Relaxed structures: Ga2PSb

One point defect at a time was put into Ga2PSb: Sb-on-P antisite; Sb vacancy; Li interstitial. The perfect cell has 32 atoms. Its lattice was held, and the atoms relaxed.

A neutral Sb-on-P antisite in Ga2PSb (P-4m2), 32-atom cell, relaxed in PBE (VASP):
{"group": "I-42m", "cell": {"a": 11.708, "c": 11.763}, "sites": [["Ga", "8i", 0.1225, 0.1225, 0.1124], ["Ga", "8i", 0.1367, 0.1367, 0.62], ["Ga", "16j", 0.1238, 0.3757, 0.8896], ["P", "2a", 0, 0, 0], ["P", "4c", 0, 0.5, 0], ["P", "8i", 0.2455, 0.2455, 0], ["Sb", "2b", 0, 0, 0.5], ["Sb", "16j", 0.0005, 0.2526, 0.2485]]}

A neutral Sb vacancy in Ga2PSb (P-4m2), 32-atom cell, relaxed in PBE (VASP):
{"group": "I-42m", "cell": {"a": 11.708, "c": 11.763}, "sites": [["Ga", "8i", 0.0848, 0.0848, 0.147], ["Ga", "8i", 0.1362, 0.1362, 0.6283], ["Ga", "16j", 0.1255, 0.37, 0.8601], ["P", "16j", 0.003, 0.2484, 0.744], ["Sb", "2b", 0, 0, 0.5], ["Sb", "4c", 0, 0.5, 0], ["Sb", "8i", 0.2256, 0.2256, 0.0052]]}

A neutral Li interstitial in Ga2PSb (P-4m2), 32-atom cell, relaxed in PBE (VASP):
{"group": "I-42m", "cell": {"a": 11.708, "c": 11.763}, "sites": [["Ga", "8i", 0.1238, 0.1238, 0.8604], ["Ga", "8i", 0.1305, 0.1305, 0.3581], ["Ga", "16j", 0.1239, 0.3747, 0.1385], ["Li", "2b", 0, 0, 0.5], ["P", "4d", 0, 0.5, 0.25], ["P", "4e", 0, 0, 0.2536], ["P", "8i", 0.2474, 0.2474, 0.7478], ["Sb", "8f", 0, 0.2489, 0], ["Sb", "8g", 0, 0.2517, 0.5]]}
